Relaxed structures: Cd2SSe

A uniaxial stress strained Cd2SSe along [100]. Positive strain is tensile. Indices refer to the conventional cell of the ordered crystal (P-4m2). On the cubic axes of the simpler crystal in which S and Se aren't told apart, [100] is of the type <110>. The atoms and the rest of the lattice relaxed, so that the only stress is the imposed one.

Cd2SSe (P-4m2), -2% uniaxial strain along [100], relaxed in PBE (VASP):
{"group": "Pmm2", "cell": {"a": 4.203, "b": 4.287, "c": 6.153}, "sites": [["Cd", "1b", 0, 0.5, 0.2598], ["Cd", "1c", 0.5, 0, 0.7362], ["S", "1d", 0.5, 0.5, 0.502], ["Se", "1a", 0, 0, 0.002]]}

Cd2SSe (P-4m2), -1% uniaxial strain along [100], relaxed in PBE (VASP):
{"group": "Pmm2", "cell": {"a": 4.246, "b": 4.288, "c": 6.111}, "sites": [["Cd", "1b", 0, 0.5, 0.261], ["Cd", "1c", 0.5, 0, 0.7371], ["S", "1d", 0.5, 0.5, 0.501], ["Se", "1a", 0, 0, 0.001]]}

Cd2SSe (P-4m2), +1% uniaxial strain along [100], relaxed in PBE (VASP):
{"group": "Pmm2", "cell": {"a": 4.291, "b": 4.332, "c": 6.023}, "sites": [["Cd", "1b", 0, 0.5, 0.2612], ["Cd", "1c", 0.5, 0, 0.7369], ["S", "1d", 0.5, 0.5, 0.5009], ["Se", "1a", 0, 0, 0.001]]}

Cd2SSe (P-4m2), +2% uniaxial strain along [100], relaxed in PBE (VASP):
{"group": "Pmm2", "cell": {"a": 4.292, "b": 4.375, "c": 5.978}, "sites": [["Cd", "1b", 0, 0.5, 0.2603], ["Cd", "1c", 0.5, 0, 0.7359], ["S", "1d", 0.5, 0.5, 0.5019], ["Se", "1a", 0, 0, 0.0019]]}

Cd2SSe (P-4m2), +2% uniaxial strain along [100], other dimensions held, relaxed in PBE (VASP):
{"group": "Pmm2", "cell": {"a": 4.289, "b": 4.375, "c": 6.067}, "sites": [["Cd", "1b", 0, 0.5, 0.2601], ["Cd", "1c", 0.5, 0, 0.7361], ["S", "1d", 0.5, 0.5, 0.5018], ["Se", "1a", 0, 0, 0.0019]]}
